Relaxed structures: Li2GeF6

In Li2GeF6, one Li atom in 8 was replaced by Pt or Pb. All runs used one cell of 36 atoms, in which the atoms and the lattice relaxed.

Li2GeF6 (P42/mnm), relaxed in r2SCAN:
{"group": "P4_2/mnm", "cell": {"a": 4.559, "c": 8.757}, "sites": [["F", "4f", 0.2195, 0.7805, 0.5], ["F", "8j", 0.1904, 0.8096, 0.1507], ["Ge", "2a", 0, 0, 0], ["Li", "4e", 0, 0, 0.3384]]}

Li2GeF6 (P42/mnm), relaxed in PBEsol:
{"group": "P4_2/mnm", "cell": {"a": 4.592, "c": 8.831}, "sites": [["F", "4f", 0.2196, 0.7804, 0.5], ["F", "8j", 0.1898, 0.8102, 0.1506], ["Ge", "2a", 0, 0, 0], ["Li", "4e", 0, 0, 0.3381]]}

Li2GeF6 (P42/mnm), relaxed in r2SCAN+rVV10:
{"group": "P4_2/mnm", "cell": {"a": 4.531, "c": 8.703}, "sites": [["F", "4f", 0.2183, 0.7817, 0.5], ["F", "8j", 0.1913, 0.8087, 0.1517], ["Ge", "2a", 0, 0, 0], ["Li", "4e", 0, 0, 0.3382]]}

Pt substituting for Li in Li2GeF6 (P42/mnm), 1 in 8, spin-polarized, relaxed in r2SCAN:
36
Lattice="-4.6188 4.6188 0 -4.6484 -4.6484 0 4.6336 0.0148 9.1679" pbc="T T T"
Ge -4.634 -0.015 0.014
F -0.928 0.928 0.992
F -3.691 3.691 0.992
F -3.761 -0.887 1.347
F -5.506 0.857 1.347
Li -2.324 -2.324 1.355
Li -2.309 2.309 1.465
Li -4.634 -0.015 3.136
Pt 0 0 3.086
F -3.14 -3.14 3.186
F -1.508 -1.508 3.186
F -3.17 1.448 3.441
F -1.448 3.17 3.441
Ge -2.324 -2.324 4.618
F -3.6 -1.048 4.571
F -5.667 1.018 4.571
Ge -2.309 2.309 4.785
F 1.055 -1.055 4.973
F -1.055 1.055 4.973
F -1.451 -1.451 5.907
F 1.451 1.451 5.907
Li -4.634 -0.015 6.016
F -3.211 1.407 6.083
F -1.407 3.211 6.083
Li 0 0 6.215
F -0.889 -3.759 7.625
F -3.759 -0.889 7.625
Li -2.324 -2.324 7.693
Li -2.309 2.309 7.683
F 0.867 -0.867 7.859
F -0.867 0.867 7.859
Ge -4.634 -0.015 8.941
F -3.346 1.273 9.027
F -1.273 3.346 9.027
F -1.278 -1.278 9.163
F 1.278 1.278 9.163

Pt substituting for Li in Li2GeF6 (P42/mnm), 1 in 8, spin-polarized, relaxed in PBEsol:
36
Lattice="-4.682 4.682 0 -4.6424 -4.6424 0 4.6622 -0.0198 9.195" pbc="T T T"
F -5.949 -1.267 0.001
Ge -4.662 0.02 0.014
F -3.375 1.307 0.001
F -0.935 0.935 1.025
F -3.747 3.747 1.025
Li -2.321 -2.321 1.343
F -3.786 -0.856 1.356
F -5.538 0.896 1.356
Li -2.341 2.341 1.494
Li -4.662 0.02 3.124
Pt 0 0 3.119
F -3.149 -3.149 3.177
F -1.493 -1.493 3.177
F -3.205 1.477 3.426
F -1.477 3.205 3.426
Ge -2.321 -2.321 4.628
F -3.604 -1.039 4.572
F -5.721 1.078 4.572
Ge -2.341 2.341 4.782
F 1.078 -1.078 4.964
F -1.078 1.078 4.964
F -1.445 -1.445 5.928
F 1.445 1.445 5.928
Li -4.662 0.02 6.053
F -3.245 1.437 6.095
F -1.437 3.245 6.095
Li 0 0 6.214
F -0.858 -3.784 7.666
Li -2.321 -2.321 7.733
F -3.784 -0.858 7.666
Li -2.341 2.341 7.697
F 0.872 -0.872 7.878
F -0.872 0.872 7.878
Ge -4.662 0.02 8.994
F -3.365 1.317 9.07
F -1.317 3.365 9.07

Pt substituting for Li in Li2GeF6 (P42/mnm), 1 in 8, spin-polarized, relaxed in r2SCAN+rVV10:
36
Lattice="-4.5842 4.5842 0 -4.6221 -4.6221 0 4.6032 0.019 9.1029" pbc="T T T"
Ge -4.603 -0.019 0.016
F -0.929 0.929 0.986
F -3.656 3.656 0.986
Li -2.311 -2.311 1.352
F -3.733 -0.889 1.351
F -5.473 0.851 1.351
Li -2.292 2.292 1.49
Li -4.603 -0.019 3.102
Pt 0 0 3.056
F -3.122 -3.122 3.155
F -1.5 -1.5 3.155
F -3.149 1.435 3.397
F -1.435 3.149 3.397
F -3.586 -1.037 4.538
F -5.621 0.999 4.538
Ge -2.311 -2.311 4.59
Ge -2.292 2.292 4.746
F 1.041 -1.041 4.94
F -1.041 1.041 4.94
F -1.438 -1.438 5.876
F 1.438 1.438 5.876
Li -4.603 -0.019 5.965
F -3.194 1.39 6.042
F -1.39 3.194 6.042
Li 0 0 6.18
F -0.892 -3.73 7.559
Li -2.311 -2.311 7.649
F -3.73 -0.892 7.559
Li -2.292 2.292 7.628
F 0.867 -0.867 7.795
F -0.867 0.867 7.795
Ge -4.603 -0.019 8.873
F -3.318 1.267 8.967
F -1.267 3.318 8.967
F -1.274 -1.274 9.099
F 1.274 1.274 9.099

Pt substituting for Li in Li2GeF6 (P42/mnm), 1 in 8, spin-polarized, relaxed in HSE06:
36
Lattice="-4.6642 4.6642 0 -4.6875 -4.6875 0 4.6758 0.0117 9.2603" pbc="T T T"
Ge -4.676 -0.012 0.01
F -0.926 0.926 1.001
F -3.738 3.738 1.001
F -3.803 -0.885 1.335
F -5.549 0.862 1.335
Li -2.332 2.332 1.35
Li -2.344 -2.344 1.361
Pt 0 0 3.131
F -3.165 -3.165 3.241
F -1.523 -1.523 3.241
Li -4.676 -0.012 3.209
F -3.199 1.465 3.521
F -1.465 3.199 3.521
F -3.619 -1.068 4.619
F -5.733 1.045 4.619
Ge -2.344 -2.344 4.657
Ge -2.332 2.332 4.846
F 1.076 -1.076 5.02
F -1.076 1.076 5.02
F -1.474 -1.474 5.951
F 1.474 1.474 5.951
Li -4.676 -0.012 6.1
F -3.23 1.434 6.148
F -1.434 3.23 6.148
Li 0 0 6.259
F -0.884 -3.803 7.724
Li -2.344 -2.344 7.722
F -3.803 -0.884 7.724
Li -2.332 2.332 7.761
F 0.866 -0.866 7.951
F -0.866 0.866 7.951
Ge -4.676 -0.012 9.041
F -3.389 1.275 9.119
F -1.275 3.389 9.119
F -1.28 -1.28 9.248
F 1.28 1.28 9.248

Pb substituting for Li in Li2GeF6 (P42/mnm), 1 in 8, spin-polarized, relaxed in r2SCAN:
36
Lattice="-4.527 4.5354 0.0147 -5.0594 -5.0698 -0.0286 4.803 0.3069 9.3334" pbc="T T T"
Ge -4.856 -0.337 0.1
F -3.601 0.924 0.338
Li -2.275 2.18 0.916
F -0.867 0.885 1.035
F -3.542 3.631 0.981
F -4.13 -1.352 1.382
F -5.871 0.407 1.386
Li -3.019 -3.001 1.588
F -3.857 -3.902 2.899
F -2.143 -2.049 3.026
Pb -0.211 -0.523 3.196
Li -5.127 -0.499 3.309
F -1.341 3.212 3.638
F -3.231 1.694 3.727
Ge -2.791 -2.677 4.697
F -3.914 -1.099 4.664
F -5.839 0.628 4.683
F -0.949 1.045 4.967
Ge -2.17 2.394 5.001
F 1.179 -0.732 5.173
F -1.612 -1.601 5.62
Li -4.545 0.086 6.025
F -3.094 1.504 6.264
F -1.212 3.161 6.292
F 1.707 1.819 6.536
Li 0.432 0.5 6.571
Li -2.117 -2.063 7.422
F -0.983 -3.704 7.737
F -3.721 -0.89 7.706
Li -2.058 2.492 7.954
F 0.94 -0.768 8.105
F -0.811 0.946 8.104
Ge -4.679 -0.134 9.02
F -0.862 3.655 9.007
F -1.327 -1.32 9.138
F -3.428 1.148 9.227

Pb substituting for Li in Li2GeF6 (P42/mnm), 1 in 8, spin-polarized, relaxed in PBEsol:
36
Lattice="-4.5822 4.5759 0.0036 -5.1159 -5.1099 -0.0031 4.8469 0.2721 9.3258" pbc="T T T"
Ge -4.934 -0.359 0.137
F -3.673 0.905 0.416
Li -2.312 2.172 0.9
F -3.576 3.667 0.982
F -0.866 0.879 1.061
F -4.246 -1.386 1.448
F -5.987 0.381 1.403
Li -3.08 -3.034 1.632
F -2.101 -2.017 2.96
F -3.877 -3.861 3.066
Pb -0.179 -0.55 3.215
Li -5.205 -0.569 3.297
F -1.435 3.247 3.605
F -3.361 1.76 3.711
F -3.975 -1.151 4.633
F -5.871 0.612 4.644
Ge -2.78 -2.706 4.653
F -1.041 1.031 4.879
Ge -2.239 2.401 4.978
F 1.173 -0.743 5.218
F -1.594 -1.605 5.612
Li -4.578 0.068 5.995
F -3.147 1.497 6.259
F -1.244 3.136 6.271
F -3.379 -3.289 6.476
Li 0.51 0.475 6.629
Li -2.135 -2.09 7.383
F -3.774 -0.917 7.705
F -1.002 -3.774 7.757
Li -2.063 2.478 7.939
F -0.807 0.907 8.108
F 0.957 -0.815 8.153
Ge -4.742 -0.168 9.029
F -0.866 3.648 8.989
F -1.358 -1.381 9.124
F -3.491 1.125 9.251
